Ag2LiAsTe4 (I-4)

Ag2LiAsTe4 was modelled from Ag2CuAsSe4 (I-4) by replacing Cu by Li, then replacing Se by Te.

The geometry is from r2SCAN (our DFT code, 500 eV cutoff) under symmetry constraints. Values from the hybrid HSE06 (our DFT code), PBEsol (our DFT code) and the hybrid HISS+SOC (our DFT code) follow a separate relaxation.

Computing times, on virtual CPUs of a shared AMD EPYC server
Method | k-points | One run
r2SCAN (our DFT code) | 6×6×6 | 2 min on 1 CPU
PBEsol (our DFT code) | 6×6×6 | 75 s on 1 CPU
r2SCAN+D3(BJ) (VASP) | 6×6×6 | not given
HSE06 (our DFT code) | 3×3×3 | 89 s on 1 CPU
HISS+SOC (our DFT code) | 3×3×3 | 2.7 min on 6 CPUs
One run is the wall time to compute the 8-atom cell from scratch, at fixed geometry with those k-points, plus any analysis of its bands, orbitals and charges, which differs between methods. Semilocal runs correct the energies, forces and stresses of HSE06 (our DFT code) and HISS+SOC (our DFT code) for a coarse k-mesh, and a single run's time leaves them out.

HISS is a doubly range-separated hybrid on PBE, with exact exchange only at middle range. The HSE06 k-mesh is coarse, which can put its gap about 0.1 eV off.

The crystal is tetragonal (I-4). Its primitive cell in POSCAR format:
Ag2LiAsTe4
1.0
-3.1762 3.1762 6.147
3.1762 -3.1762 6.147
3.1762 3.1762 -6.147
Li As Te Ag
1 1 4 2
Direct
0.5 0.5 0
0.75 0.25 0.5
0.3923 0.8866 0.0282
0.1134 0.1417 0.5058
0.8583 0.3641 0.9718
0.6359 0.6076 0.4942
0 0 0
0.25 0.75 0.5

Li has 4 Te at 2.71 Å; Ag has 4 Te at 2.75 to 2.82 Å.

Property | Method and value
Band gap (eV) | r2SCAN gives 0.05, HSE06 gives 0.62, PBEsol gives 0.00, HISS+SOC gives 0.70
Formation energy (eV/atom) | r2SCAN gives −0.194, HSE06 gives −0.236, PBEsol gives −0.092
Volume per atom (Å³) | r2SCAN gives 31.01, HSE06 gives 31.10, PBEsol gives 29.86, HISS+SOC gives 30.93
Bulk modulus (GPa) | PBEsol gives 36
Harmonic-mean electron mass (m_e) | HSE06 gives 0.314, HISS+SOC gives 0.359
Harmonic-mean hole mass (m_e) | HSE06 gives 0.25, HISS+SOC gives 0.22
Shear modulus (GPa) | PBEsol gives 7
Debye temperature from elasticity (K) | PBEsol gives 118

At 0 K, r2SCAN finds no imaginary vibration at the zone centre.